Relaxed structures: Pb3SnHgTe5

In Pb3SnHgTe5, every Te atom was replaced by S or Se. Each began in the structure of Pb3SnHgTe5, and the atoms and the lattice relaxed within its symmetry.

Pb3SnHgTe5 (R3m), unstable to distortion according to a learned potential, relaxed in HSE06 (VASP):
{"group": "R3m", "cell": {"a": 4.54, "c": 55.193}, "sites": [["Hg", "3a", 0, 0, 0.396], ["Pb", "3a", 0, 0, 0.1981], ["Pb", "3a", 0, 0, 0.6012], ["Pb", "3a", 0, 0, 0.7953], ["Sn", "3a", 0, 0, 0.0025], ["Te", "3a", 0, 0, 0.0966], ["Te", "3a", 0, 0, 0.3054], ["Te", "3a", 0, 0, 0.4997], ["Te", "3a", 0, 0, 0.7028], ["Te", "3a", 0, 0, 0.9025]]}

Pb3SnHgTe5 (R3m), unstable to distortion according to a learned potential, relaxed in r2SCAN (VASP):
{"group": "R3m", "cell": {"a": 4.556, "c": 55.223}, "sites": [["Hg", "3a", 0, 0, 0.6031], ["Pb", "3a", 0, 0, 0.2042], ["Pb", "3a", 0, 0, 0.3985], ["Pb", "3a", 0, 0, 0.8015], ["Sn", "3a", 0, 0, 0.9973], ["Te", "3a", 0, 0, 0.098], ["Te", "3a", 0, 0, 0.298], ["Te", "3a", 0, 0, 0.5006], ["Te", "3a", 0, 0, 0.6953], ["Te", "3a", 0, 0, 0.9036]]}

Pb3SnHgTe5 (R3m), unstable to distortion according to a learned potential, relaxed in OFR2 (VASP):
{"group": "R3m", "cell": {"a": 4.502, "c": 54.336}, "sites": [["Hg", "3a", 0, 0, 0.6016], ["Pb", "3a", 0, 0, 0.2035], ["Pb", "3a", 0, 0, 0.3978], ["Pb", "3a", 0, 0, 0.8009], ["Sn", "3a", 0, 0, 0.9969], ["Te", "3a", 0, 0, 0.0988], ["Te", "3a", 0, 0, 0.2985], ["Te", "3a", 0, 0, 0.5014], ["Te", "3a", 0, 0, 0.6962], ["Te", "3a", 0, 0, 0.9043]]}

Pb3SnHgTe5 (R3m), unstable to distortion according to a learned potential, relaxed in LDA (SIESTA):
{"group": "R3m", "cell": {"a": 4.445, "c": 54.037}, "sites": [["Hg", "3a", 0, 0, 0.6012], ["Pb", "3a", 0, 0, 0.2038], ["Pb", "3a", 0, 0, 0.3977], ["Pb", "3a", 0, 0, 0.801], ["Sn", "3a", 0, 0, 0.9965], ["Te", "3a", 0, 0, 0.0992], ["Te", "3a", 0, 0, 0.2971], ["Te", "3a", 0, 0, 0.5021], ["Te", "3a", 0, 0, 0.6961], ["Te", "3a", 0, 0, 0.9055]]}

Pb3SnHgS5 (R3m), unstable to distortion according to a learned potential, relaxed in HSE06 (VASP):
{"group": "R3m", "cell": {"a": 4.145, "c": 50.125}, "sites": [["Hg", "3a", 0, 0, 0.6012], ["Pb", "3a", 0, 0, 0.204], ["Pb", "3a", 0, 0, 0.3976], ["Pb", "3a", 0, 0, 0.8009], ["S", "3a", 0, 0, 0.0991], ["S", "3a", 0, 0, 0.2978], ["S", "3a", 0, 0, 0.5022], ["S", "3a", 0, 0, 0.6959], ["S", "3a", 0, 0, 0.9052], ["Sn", "3a", 0, 0, 0.9963]]}

Pb3SnHgS5 (R3m), unstable to distortion according to a learned potential, relaxed in PBEsol (VASP):
{"group": "R3m", "cell": {"a": 4.11, "c": 49.494}, "sites": [["Hg", "3a", 0, 0, 0.6012], ["Pb", "3a", 0, 0, 0.204], ["Pb", "3a", 0, 0, 0.3975], ["Pb", "3a", 0, 0, 0.8008], ["S", "3a", 0, 0, 0.0991], ["S", "3a", 0, 0, 0.2979], ["S", "3a", 0, 0, 0.5023], ["S", "3a", 0, 0, 0.6957], ["S", "3a", 0, 0, 0.9054], ["Sn", "3a", 0, 0, 0.9961]]}

Pb3SnHgS5 (R3m), unstable to distortion according to a learned potential, relaxed in r2SCAN (VASP):
{"group": "R3m", "cell": {"a": 4.155, "c": 50.193}, "sites": [["Hg", "3a", 0, 0, 0.3984], ["Pb", "3a", 0, 0, 0.199], ["Pb", "3a", 0, 0, 0.6023], ["Pb", "3a", 0, 0, 0.7959], ["S", "3a", 0, 0, 0.0951], ["S", "3a", 0, 0, 0.3045], ["S", "3a", 0, 0, 0.4981], ["S", "3a", 0, 0, 0.702], ["S", "3a", 0, 0, 0.9012], ["Sn", "3a", 0, 0, 0.0036]]}

Pb3SnHgS5 (R3m), unstable to distortion according to a learned potential, relaxed in OFR2 (VASP):
{"group": "R3m", "cell": {"a": 4.12, "c": 49.663}, "sites": [["Hg", "3a", 0, 0, 0.3987], ["Pb", "3a", 0, 0, 0.1992], ["Pb", "3a", 0, 0, 0.6024], ["Pb", "3a", 0, 0, 0.7961], ["S", "3a", 0, 0, 0.095], ["S", "3a", 0, 0, 0.3043], ["S", "3a", 0, 0, 0.4979], ["S", "3a", 0, 0, 0.7018], ["S", "3a", 0, 0, 0.901], ["Sn", "3a", 0, 0, 0.0037]]}

Pb3SnHgS5 (R3m), unstable to distortion according to a learned potential, relaxed in LDA (SIESTA):
{"group": "R3m", "cell": {"a": 4.083, "c": 49.275}, "sites": [["Hg", "3a", 0, 0, 0.3988], ["Pb", "3a", 0, 0, 0.199], ["Pb", "3a", 0, 0, 0.6026], ["Pb", "3a", 0, 0, 0.7957], ["S", "3a", 0, 0, 0.0936], ["S", "3a", 0, 0, 0.3046], ["S", "3a", 0, 0, 0.4974], ["S", "3a", 0, 0, 0.7034], ["S", "3a", 0, 0, 0.9008], ["Sn", "3a", 0, 0, 0.0041]]}

Pb3SnHgSe5 (R3m), unstable to distortion according to a learned potential, relaxed in PBEsol (VASP):
{"group": "R3m", "cell": {"a": 4.256, "c": 51.272}, "sites": [["Hg", "3a", 0, 0, 0.6012], ["Pb", "3a", 0, 0, 0.2037], ["Pb", "3a", 0, 0, 0.3977], ["Pb", "3a", 0, 0, 0.8008], ["Se", "3a", 0, 0, 0.0991], ["Se", "3a", 0, 0, 0.2979], ["Se", "3a", 0, 0, 0.5021], ["Se", "3a", 0, 0, 0.696], ["Se", "3a", 0, 0, 0.9052], ["Sn", "3a", 0, 0, 0.9965]]}

Pb3SnHgSe5 (R3m), unstable to distortion according to a learned potential, relaxed in r2SCAN (VASP):
{"group": "R3m", "cell": {"a": 4.303, "c": 52.018}, "sites": [["Hg", "3a", 0, 0, 0.3983], ["Pb", "3a", 0, 0, 0.199], ["Pb", "3a", 0, 0, 0.602], ["Pb", "3a", 0, 0, 0.7961], ["Se", "3a", 0, 0, 0.0954], ["Se", "3a", 0, 0, 0.3043], ["Se", "3a", 0, 0, 0.4983], ["Se", "3a", 0, 0, 0.702], ["Se", "3a", 0, 0, 0.9012], ["Sn", "3a", 0, 0, 0.0033]]}

Pb3SnHgSe5 (R3m), unstable to distortion according to a learned potential, relaxed in OFR2 (VASP):
{"group": "R3m", "cell": {"a": 4.26, "c": 51.4}, "sites": [["Hg", "3a", 0, 0, 0.6013], ["Pb", "3a", 0, 0, 0.2036], ["Pb", "3a", 0, 0, 0.3978], ["Pb", "3a", 0, 0, 0.8008], ["Se", "3a", 0, 0, 0.099], ["Se", "3a", 0, 0, 0.2982], ["Se", "3a", 0, 0, 0.5019], ["Se", "3a", 0, 0, 0.696], ["Se", "3a", 0, 0, 0.9048], ["Sn", "3a", 0, 0, 0.9967]]}

Pb3SnHgSe5 (R3m), unstable to distortion according to a learned potential, relaxed in LDA (SIESTA):
{"group": "R3m", "cell": {"a": 4.235, "c": 50.931}, "sites": [["Hg", "3a", 0, 0, 0.601], ["Pb", "3a", 0, 0, 0.2042], ["Pb", "3a", 0, 0, 0.3976], ["Pb", "3a", 0, 0, 0.801], ["Se", "3a", 0, 0, 0.0993], ["Se", "3a", 0, 0, 0.2964], ["Se", "3a", 0, 0, 0.5026], ["Se", "3a", 0, 0, 0.6958], ["Se", "3a", 0, 0, 0.9062], ["Sn", "3a", 0, 0, 0.996]]}
